Computed properties of Ta3NbAs4Se4 (Pm)

This crystal was derived from TaNO (P21/c) by replacing 25% of the Ta by Nb in an ordered pattern, then replacing N by As, then replacing O by Se.

The DFT code relaxed the cell in r2SCAN, with the DFT code's soft PAW datasets, plane waves to 500 eV, Gaussian smearing of 0.1 eV. A copy was also relaxed with the hybrid HSE06 and PBEsol.

Computing times, on virtual CPUs of a shared AMD EPYC server
Method | k-points | One run
r2SCAN | 5×6×6 | 2.5 min on 2 CPUs
PBEsol | 5×6×6 | 3.6 min on 1 CPU
r2SCAN+rVV10 | 5×6×6 | 84 s on 2 CPUs
HSE03 | 5×6×6 | 3 min on 8 CPUs
HSE06 | 5×6×6 | 2.9 min on 8 CPUs
One run is the wall time to compute the 12-atom cell from scratch, at fixed geometry with those k-points, plus any analysis of its bands, orbitals and charges, which differs between methods.

An atom moved by 0.9 Å as the cell relaxed, so its bonds may not be those that it was built with. The cell's proportions changed by 43% as it relaxed. HSE06 tends to make a metal's bands too wide and its moments too large, so a GGA is often nearer to measurement. The density of states is a broadened average over interpolated bands, and can be 20% or more from the value at the Fermi level itself.

The crystal is monoclinic (Pm). Its primitive cell in POSCAR format:
Ta3NbAs4Se4
1.0
6.3713 -0.0148 0.6474
0.0241 7.1446 -0.0335
-0.5128 0.0254 5.0472
As Se Nb Ta
4 4 1 3
Direct
0.0646 0.7485 0.4995
0.9347 0.2509 0.4997
0.9347 0.2509 0.0003
0.0646 0.7485 0.0005
0.3893 0.0963 0.75
0.6151 0.9019 0.25
0.6112 0.597 0.75
0.387 0.4061 0.25
0.2228 0.0398 0.25
0.7787 0.9601 0.75
0.7745 0.5409 0.25
0.223 0.459 0.75

Method | Formation energy (eV/atom) | Volume per atom (Å³) | Bulk modulus (GPa) | Density of states within 0.4 eV of E_F (states/eV per atom)
r2SCAN | −0.503 | 19.34 | n/a | 0.51
HSE06 | −0.517 | 19.04 | n/a | 0.38
PBEsol | −0.454 | 18.82 | 127 | 0.53

It has no band gap in r2SCAN, and the states at the Fermi level are mainly Ta d and Nb d. It has none in HSE03 or HSE06 either.

At 0 K, r2SCAN finds no imaginary vibration at the zone centre.